Trigonal CuNi2GeO6 from first principles

The starting structure is a calculated one from the Alexandria database (agm004947054).

Method
The geometry is from r2SCAN (VASP, 520 eV cutoff) under symmetry constraints. Values from PBEsol (Quantum ESPRESSO) and the machine-learned potential PET-OMat-S follow a separate relaxation.

Computing times, on virtual CPUs of a shared Intel Xeon server
Method | k-points | One run
r2SCAN (VASP) | 8×8×8 | not given
r2SCAN (GPAW) | 8×8×8 | 42 min on 8 CPUs
PBEsol (Quantum ESPRESSO) | 8×8×8 | not given
HSE06 (VASP) | 5×5×5 | not given
PET-OMat-S | n/a | under 1 s on 1 CPU
PBEsol+DMFT (w2dynamics) | 8×8×8 | not given
One run is the wall time to compute the 10-atom cell from scratch, at fixed geometry with those k-points, plus any analysis of its bands, orbitals and charges, which differs between methods. DMFT's k-points and times are for primitive cells, which can have fewer atoms, and one run covers its bands and all the iterations of its loop.

r2SCAN tends to overstate a metal's moments. r2SCAN often misses the gap of magnetic compounds like this one. The density of states is a broadened average over interpolated bands, and can be 20% or more from the value at the Fermi level itself. Bulk CuNi2GeO6 was computed with parallel spins. At its relaxed geometry under PBEsol, one antiparallel start ends within 15 meV per magnetic atom, so the true order is left open. That test may not hold for r2SCAN, which finds much larger moments.

Properties
Formation energy (eV/atom): r2SCAN gives −1.214
Spin moment per atom (μB): r2SCAN gives 0.30, PBEsol gives 0.15
Volume per atom (Å³): r2SCAN gives 9.37, PET-OMat-S gives 9.84
Bulk modulus (GPa): PET-OMat-S gives 172
Density of states within 0.4 eV of E_F (states/eV per atom): r2SCAN gives 0.31, PBEsol gives 0.70

It has no band gap in r2SCAN, and the states at the Fermi level are mainly Cu d, O p and Ni d. Dynamical mean-field theory (PBEsol+DMFT in w2dynamics; U = 9.4 eV and J = 0.98 eV on Cu d; U = 8.9 eV and J = 0.93 eV on Ni d; a static U of 8 eV on O p) describes the paramagnet at 600 K. Such results depend on U and J, and a gap is typically 0.6 eV off. The paramagnet is an insulator, whose states are 60% Ni and Cu d just below the gap and 55% just above. It has a gap of about 1.1 eV and unscreened d moments of up to 1.8 μB.

Stability
At 0 K, PET-OMat-S finds no imaginary vibration in a supercell of 80 atoms.

Structure
The crystal is trigonal (R3). Its primitive cell in fractional coordinates:
a, b, c = 4.895, 4.895, 5.326 Å; α, β, γ = 62.65°, 90°, 60°
O 0.1228 0.0822 0.3171
O 0.3014 0.1157 0.7875
O 0.4063 0.4679 0.3171
O 0.5799 0.5068 0.7875
O 0.792 0.7987 0.3171
O 0.9103 0.7854 0.7875
Ni 0.1949 0.6073 0.5805
Ni 0.7067 0.5837 0.1159
Cu 0.9954 0.0061 0.9823
Ge 0.5056 0.9859 0.5127